Relaxed structures: ZrSnS2Se2

Biaxial strain was applied to ZrSnS2Se2 in the (100) plane. Positive strain is tensile. Indices refer to the conventional cell of the ordered crystal (P2/m). The atoms and the rest of the lattice relaxed, so that the only stress is the imposed one.

ZrSnS2Se2 (P2/m), -1.5% biaxial strain in the (100) plane, relaxed in PBE+D3(BJ) (GPAW):
{"group": "P2/m", "cell": {"a": 5.985, "b": 3.641, "c": 6.385, "beta": 91.72}, "sites": [["S", "2m", 0.2448, 0, 0.6751], ["Se", "2n", 0.2795, 0.5, 0.1687], ["Sn", "1f", 0, 0.5, 0.5], ["Zr", "1a", 0, 0, 0]]}

ZrSnS2Se2 (P2/m), +1.5% biaxial strain in the (100) plane, relaxed in PBE+D3(BJ) (GPAW):
{"group": "P2/m", "cell": {"a": 5.811, "b": 3.752, "c": 6.58, "beta": 91.92}, "sites": [["S", "2m", 0.2437, 0, 0.6762], ["Se", "2n", 0.2782, 0.5, 0.1693], ["Sn", "1f", 0, 0.5, 0.5], ["Zr", "1a", 0, 0, 0]]}

ZrSnS2Se2 (P2/m), +3% biaxial strain in the (100) plane, relaxed in PBE+D3(BJ) (GPAW):
{"group": "P2/m", "cell": {"a": 5.733, "b": 3.808, "c": 6.676, "beta": 92.07}, "sites": [["S", "2m", 0.2426, 0, 0.6772], ["Se", "2n", 0.2771, 0.5, 0.1698], ["Sn", "1f", 0, 0.5, 0.5], ["Zr", "1a", 0, 0, 0]]}

ZrSnS2Se2 (P2/m), +3% biaxial strain in the (100) plane, other dimensions held, relaxed in PBE+D3(BJ) (GPAW):
{"group": "P2/m", "cell": {"a": 5.896, "b": 3.808, "c": 6.677, "beta": 91.9}, "sites": [["S", "2m", 0.2368, 0, 0.6767], ["Se", "2n", 0.2709, 0.5, 0.169], ["Sn", "1f", 0, 0.5, 0.5], ["Zr", "1a", 0, 0, 0]]}
